YPtIn2 (Cmcm)

The starting structure is a calculated one from the Alexandria database (agm002192618).

How was it computed?
r2SCAN: meta-GGA DFT (our DFT code), gave the structure
PBEsol: plane-wave DFT (our DFT code), relaxed for itself
PET-OMat-S: machine-learned potential, relaxed for itself

Computing times, on virtual CPUs of a shared AMD EPYC server
Method | k-points | One run
r2SCAN (our DFT code) | 10×10×5 | 84 s on 1 CPU
r2SCAN (VASP) | 10×10×5 | not given
PBEsol (our DFT code) | 10×10×5 | 57 s on 1 CPU
r2SCAN+SOC (our DFT code) | 10×10×5 | 1.9 min on 4 CPUs
SCAN+rVV10 (VASP) | 10×10×5 | not given
HSE06 (our DFT code) | 10×10×5 | 1.9 min on 12 CPUs
HISS+SOC (our DFT code) | 10×10×5 | 5.2 min on 16 CPUs
PET-OMat-S | n/a | under 1 s on 1 CPU
One run is the wall time to compute the 8-atom cell from scratch, at fixed geometry with those k-points, plus any analysis of its bands, orbitals and charges, which differs between methods.

The density of states is a broadened average over interpolated bands, and can be 20% or more from the value at the Fermi level itself.

Where are the atoms?
The crystal is orthorhombic (Cmcm). Its primitive cell in extended XYZ format, in Å:
8
Lattice="2.2198 -5.2734 0 2.2198 5.2734 0 0 0 7.5128" pbc="T T T"
Y 2.22 -4.494 1.878
Y 2.22 4.494 5.635
In 2.22 -1.449 0.37
In 2.22 1.449 7.143
In 2.22 1.449 4.127
In 2.22 -1.449 3.386
Pt 2.22 3.036 1.878
Pt 2.22 -3.036 5.635

What does the calculation predict?
Property | Method and value
Formation energy (eV/atom) | r2SCAN gives −0.896, PBEsol gives −0.797, PET-OMat-S gives −0.762
Volume per atom (Å³) | r2SCAN gives 21.99, PBEsol gives 21.45, PET-OMat-S gives 22.52
Bulk modulus (GPa) | PBEsol gives 103, PET-OMat-S gives 88
Density of states at E_F (states/eV per atom) | r2SCAN gives 0.37, PBEsol gives 0.39
Shear modulus (GPa) | PBEsol gives 43, PET-OMat-S gives 33
Debye temperature from elasticity (K) | PBEsol gives 248, PET-OMat-S gives 221
Highest phonon at Γ (cm⁻¹) | PBEsol gives 177, PET-OMat-S gives 163

It has no band gap in r2SCAN. It has none in HSE06 or HISS+SOC either.

What is known of its stability?
At 0 K, PBEsol finds no imaginary vibration at the zone centre.